Computed properties of V4GeSi7 (C2)

V4GeSi7 was built from Ti4GeSi7 (C2; itself made from TiSi2 by substitution) by replacing Ti by V.

How was it computed?
We optimised the atoms and lattice with plane-wave PBEsol in VASP, keeping the symmetry. For comparison we relaxed it with the machine-learned potential PET-OMat-S.

Computing times, on virtual CPUs of a shared server
Method | k-points | One run
PBEsol (VASP) | 8×8×4 | 2.6 min on 6 CPUs
revTPSS (VASP) | 8×8×4 | 6.1 min on 8 CPUs
PET-OMat-S | n/a | under 1 s on 1 CPU
One run is the wall time to compute the 12-atom cell from scratch, at fixed geometry with those k-points, plus any analysis of its bands, orbitals and charges, which differs between methods.

The density of states is a broadened average over interpolated bands, and can be 20% or more from the value at the Fermi level itself.

What does the calculation predict?
Method | Formation energy (eV/atom) | Volume per atom (Å³) | Bulk modulus (GPa) | Density of states within 0.4 eV of E_F (states/eV per atom)
PBEsol | −0.514 | 12.68 | n/a | 0.50
PET-OMat-S | −0.429 | 13.08 | 167 | n/a

It has no band gap in PBEsol, and the states at the Fermi level are mainly V d.

What is known of its stability?
At 0 K, PET-OMat-S finds no imaginary vibration in a supercell of 48 atoms.

Where are the atoms?
{"space_group": "C2 (No. 5)", "abc_angstrom": [4.539, 7.987, 8.393], "angles": [90, 90.04, 90], "sites": [["Si", "2b", 0, 0.6615, 0.5], ["Si", "4c", 0.2549, 0.413, 0.2465], ["Si", "4c", 0.2503, 0.0892, 0.2492], ["Si", "2a", 0, 0.1607, 0], ["Si", "2a", 0, 0.8374, 0], ["V", "2b", 0, 0.001, 0.5], ["V", "4c", 0.2481, 0.749, 0.248], ["V", "2a", 0, 0.4998, 0], ["Ge", "2b", 0, 0.337, 0.5]]}